Be4HfLu3Si4 (P2/m)

This crystal was built from Be4HfZr3Si4 (P2/m; itself made from ZrBeSi by substitution) by replacing Zr by Lu.

How was it computed?
PBEsol: plane-wave DFT (VASP), gave the structure
MACE-MPA-0: machine-learned potential, relaxed for itself

Computing times, on virtual CPUs of a shared server
Method | k-points | One run
PBEsol (VASP) | 5×8×4 | 4.6 min on 1 CPU
r2SCAN+rVV10 (VASP) | 5×8×4 | 3.6 min on 4 CPUs
MACE-MPA-0 | n/a | under 1 s on 1 CPU
One run is the wall time to compute the 12-atom cell from scratch, at fixed geometry with those k-points, plus any analysis of its bands, orbitals and charges, which differs between methods.

The density of states is a broadened average over interpolated bands, and can be 20% or more from the value at the Fermi level itself.

Where are the atoms?
data_Be4HfLu3Si4
_symmetry_space_group_name_H-M 'P2/m'
_symmetry_Int_Tables_number 10
_cell_length_a 6.53
_cell_length_b 3.76
_cell_length_c 7.509
_cell_angle_alpha 90
_cell_angle_beta 90.01
_cell_angle_gamma 90
loop_
_atom_site_label
_atom_site_fract_x
_atom_site_fract_y
_atom_site_fract_z
Be1 0.1685 0.5 0.7414
Be2 0.3359 0 0.2609
Si1 0.1695 0.5 0.2546
Si2 0.664 0 0.2573
Lu1 0 0 0.5
Lu2 0 0 0
Lu3 0.5 0.5 0
Hf1 0.5 0.5 0.5

What does the calculation predict?
Property | PBEsol | MACE-MPA-0
Formation energy (eV/atom) | −0.665 | −0.638
Volume per atom (Å³) | 15.36 | 15.64
Bulk modulus (GPa) | n/a | 124
Density of states within 0.4 eV of E_F (states/eV per atom) | 0.32 | n/a

It has no band gap in PBEsol.

What is known of its stability?
At 0 K, MACE-MPA-0 finds no imaginary vibration in a supercell of 48 atoms.